Relaxed structures: Co3GeSnS2

In Co3GeSnS2, one Ge atom in 4 was replaced by Li or Sb. All runs used one cell of 28 atoms, in which the atoms and the lattice relaxed.

Li substituting for Ge in Co3GeSnS2 (R-3m), 1 in 4, spin-polarized, relaxed in PBEsol (VASP):
{"group": "R-3m", "cell": {"a": 10.312, "c": 12.908}, "sites": [["Co", "18g", 0, 0.2655, 0.5], ["Co", "18h", 0.0815, 0.1629, 0.1649], ["Ge", "9d", 0, 0.5, 0.5], ["Li", "3b", 0, 0, 0.5], ["S", "6c", 0, 0, 0.287], ["S", "18h", 0.0031, 0.5015, 0.2833], ["Sn", "3a", 0, 0, 0], ["Sn", "9e", 0, 0.5, 0]]}

Sb substituting for Ge in Co3GeSnS2 (R-3m), 1 in 4, spin-polarized, relaxed in PBEsol (VASP):
{"group": "R-3m", "cell": {"a": 10.33, "c": 12.943}, "sites": [["Co", "18g", 0, 0.255, 0.5], ["Co", "18h", 0.0829, 0.1657, 0.1672], ["Ge", "9d", 0, 0.5, 0.5], ["S", "6c", 0, 0, 0.2854], ["S", "18h", 0.0023, 0.5011, 0.7142], ["Sb", "3b", 0, 0, 0.5], ["Sn", "3a", 0, 0, 0], ["Sn", "9e", 0, 0.5, 0]]}
